Relaxed structures: CrSi2

In CrSi2, every Si atom was replaced by C or Pb. Each began in the structure of CrSi2, and the atoms and the lattice relaxed within its symmetry.

CrC2 (P6222), unstable to distortion according to a learned potential, relaxed in PBEsol (VASP):
{"group": "P6_222", "cell": {"a": 3.791, "c": 5.038}, "sites": [["C", "6j", 0.151, 0.302, 0.5], ["Cr", "3d", 0, 0.5, "1/6"]]}
